Crystal record: YSc4GaN6 (C2)

YSc4GaN6 was modelled from YSc4InN6 (C2; itself made from ScN by substitution) by replacing In by Ga.

Structure relaxed by PBE in a DFT program. Also run on that structure: the hybrid HSE06. Relaxed separately: the machine-learned potential SevenNet-l3i5 and r2SCAN.

Computing times, on virtual CPUs of a shared Intel Xeon (Granite Rapids) server
Method | k-points | One run
PBE | 5×5×5 | 91 s on 1 CPU
r2SCAN | 5×5×5 | 73 s on 1 CPU
HSE06 | 3×3×3 | 4.5 min on 1 CPU
SevenNet-l3i5 | n/a | under 1 s on 1 CPU
One run is the wall time to compute the 12-atom cell from scratch, at fixed geometry with those k-points, plus any analysis of its bands, orbitals and charges, which differs between methods.

The HSE06 k-mesh misses a band edge, which was reached by a step of 0.59 eV along the PBE bands.

The crystal is monoclinic (C2). Its primitive cell in extended XYZ format, in Å:
12
Lattice="2.7907 -4.8281 -0.0008 2.7907 4.8281 -0.0008 -1.862 0 5.2714" pbc="T T T"
N 2.82 1.658 3.976
N -0.058 0.008 3.98
N 0.91 -1.656 1.278
N 2.81 -1.656 3.991
N 0.899 1.658 1.294
N 3.777 0.008 1.29
Sc 2.791 4.814 -0.001
Sc 2.791 -1.631 -0.001
Sc 1.86 -3.229 2.635
Sc 2.791 1.633 -0.001
Y 1.86 -0.001 2.635
Ga 1.86 3.221 2.635

Y has 6 N at 2.34 Å; Sc has 6 N at 2.20 to 2.31 Å; Ga has 6 N at 2.27 to 2.29 Å.

Property | PBE | HSE06 | SevenNet-l3i5 | r2SCAN
Band gap (eV) | 0.53 | 1.58 | n/a | 0.88
Formation energy (eV/atom) | −1.467 | n/a | −1.544 | −1.736
Volume per atom (Å³) | 11.84 | n/a | 11.90 | 11.68
Bulk modulus (GPa) | 185 | n/a | 194 | n/a
Harmonic-mean hole mass (m_e) | 0.40 | n/a | n/a | 0.41
Shear modulus (GPa) | 119 | n/a | 114 | n/a

In PBE the gap is indirect; the valence edge is mainly N p; the conduction edge is mainly Sc d.

At 0 K, PBE finds no imaginary vibration at the zone centre.